Relaxed structures: InAlBAs3

One point defect at a time was put into InAlBAs3: As-on-Al antisite; As-on-In antisite; O interstitial. The perfect cell has 24 atoms. Its lattice was held, and the atoms relaxed.

A neutral As-on-Al antisite in InAlBAs3 (P3m1), 24-atom cell, relaxed in PBE (VASP):
{"group": "P3m1", "cell": {"a": 7.882, "c": 9.908}, "sites": [["Al", "3d", 0.0038, 0.5019, 0.3174], ["As", "1a", 0, 0, 0.3172], ["As", "1a", 0, 0, 0.5811], ["As", "1b", "1/3", "2/3", 0.2258], ["As", "1c", "2/3", "1/3", 0.9462], ["As", "3d", 0.0008, 0.5004, 0.5614], ["As", "3d", 0.1685, 0.337, 0.9518], ["As", "3d", 0.3468, 0.1734, 0.2185], ["B", "1b", "1/3", "2/3", 0.0165], ["B", "3d", 0.3344, 0.1672, 0.0099], ["In", "1c", "2/3", "1/3", 0.6786], ["In", "3d", 0.1696, 0.3393, 0.6859]]}

A neutral As-on-In antisite in InAlBAs3 (P3m1), 24-atom cell, relaxed in PBE (VASP):
{"group": "P3m1", "cell": {"a": 7.882, "c": 9.908}, "sites": [["Al", "1b", "1/3", "2/3", 0.3189], ["Al", "3d", 0.3336, 0.1668, 0.312], ["As", "1a", 0, 0, 0.6616], ["As", "1a", 0, 0, 0.9537], ["As", "1b", "1/3", "2/3", 0.5648], ["As", "1c", "2/3", "1/3", 0.2228], ["As", "3d", 0.1677, 0.3355, 0.2271], ["As", "3d", 0.3327, 0.1664, 0.5586], ["As", "3d", 0.5009, 0.0017, 0.9534], ["B", "1c", "2/3", "1/3", 0.012], ["B", "3d", 0.1633, 0.3267, 0.0177], ["In", "3d", 0.0028, 0.5014, 0.6866]]}

A neutral O interstitial in InAlBAs3 (P3m1), 24-atom cell, relaxed in PBE (VASP):
25
Lattice="3.9411 -6.8262 0 -7.8822 0 0 0 0 -9.9076" pbc="T T T"
As 1.801 -5.761 -9.503
As -0.146 -2.385 -9.504
As -4.031 -2.327 -9.453
As -1.591 -5.47 -9.269
O -3.21 -6.396 -9.25
In 2.003 -5.81 -6.855
In -0.087 -2.19 -6.854
In -4.085 -2.358 -6.811
In -1.698 -5.531 -6.578
As -3.919 -4.642 -5.646
As -2.115 -1.223 -5.611
As -5.98 -1.073 -5.645
As 0.299 -4.381 -5.524
Al -4.018 -4.602 -3.186
Al -5.995 -1.179 -3.186
Al -2.039 -1.178 -3.168
Al -0.045 -4.577 -3.141
As -2.044 -3.464 -2.284
As 1.912 -3.447 -2.257
As -4.023 -0.039 -2.284
As -0.078 -0.044 -2.272
B -0.029 -6.78 -0.199
B -1.942 -3.462 -0.199
B 1.862 -3.475 -0.182
B -0.213 -0.119 -0.17
